Relaxed structures: Cu2O

One point defect at a time was put into strained Cu2O: Cu vacancy (site 1 of 2); Cu vacancy (site 2 of 2); Li interstitial. The perfect cell has 24 atoms. Its lattice was held, and the atoms relaxed.

Cu2O (Cmme), under +2.4% of biaxial strain in the (110) plane, relaxed in PBE (VASP):
{"group": "Cmme", "cell": {"a": 5.84, "b": 6.239, "c": 4.412}, "sites": [["Cu", "4d", 0, 0, 0.5], ["Cu", "4e", 0.25, 0.25, 0], ["O", "4g", 0, 0.25, 0.736]]}

A neutral Cu vacancy (site 1 of 2) in Cu2O (Cmme), under +2.4% of biaxial strain in the (110) plane, 24-atom cell, relaxed in PBE (VASP):
{"group": "C2/m", "cell": {"a": 8.824, "b": 12.479, "c": 7.319, "beta": 127.07}, "sites": [["Cu", "2a", 0, 0, 0], ["Cu", "4f", 0.25, 0.25, 0.5], ["Cu", "4g", 0, 0.2451, 0], ["Cu", "4i", 0.2496, 0, 0.5094], ["Cu", "8j", 0.1263, 0.1214, 0.75], ["Cu", "8j", 0.1292, 0.3728, 0.7464], ["O", "4i", 0.2424, 0.5, 0.7427], ["O", "4i", 0.2497, 0.5, 0.239], ["O", "8j", 0.0097, 0.2487, 0.751]]}

A neutral Cu vacancy (site 2 of 2) in Cu2O (Cmme), under +2.4% of biaxial strain in the (110) plane, 24-atom cell, relaxed in PBE (VASP):
{"group": "C2/m", "cell": {"a": 8.824, "b": 11.68, "c": 7.642, "beta": 125.26}, "sites": [["Cu", "2c", 0, 0, 0.5], ["Cu", "4e", 0.25, 0.25, 0], ["Cu", "4h", 0, 0.2466, 0.5], ["Cu", "4i", 0.2463, 0, 0.0041], ["Cu", "8j", 0.1262, 0.1224, 0.2477], ["Cu", "8j", 0.1279, 0.3724, 0.2447], ["O", "4i", 0.2403, 0.5, 0.7463], ["O", "4i", 0.2434, 0, 0.7547], ["O", "8j", 0.0041, 0.2492, 0.7487]]}

A neutral Li interstitial in Cu2O (Cmme), under +2.4% of biaxial strain in the (110) plane, 24-atom cell, relaxed in PBE (VASP):
25
Lattice="4.412 0 -5.8398 4.412 0 5.8398 -4.412 -6.2394 0" pbc="T T T"
Cu 1.115 -3.115 -4.368
Cu 5.511 -0.007 -4.371
O -2.167 -6.227 -2.92
Cu -0.773 -4.885 -2.92
Cu 3.045 -4.509 -2.92
O 4.384 -3.13 -2.92
Cu 3.327 -1.551 -2.92
Cu 1.115 -3.115 -1.472
Cu 5.511 -0.007 -1.469
Cu 5.383 -2.763 -1.317
Cu 1.208 -0.334 -1.344
O -0.065 -6.234 -0.001
O 4.347 -6.234 0.001
Cu -1.099 -4.673 -0.001
Cu 3.313 -4.673 0.001
O -2.14 -3.118 0.001
O 2.272 -3.118 -0.001
Cu 3.304 -1.553 -0.008
Cu 7.716 -1.553 0.008
Cu 0.971 -2.763 1.317
Cu 5.62 -0.334 1.344
O -2.13 -6.232 2.92
Li 1.152 -4.647 2.92
O 4.343 -3.131 2.92
Cu 3.319 -1.558 2.92
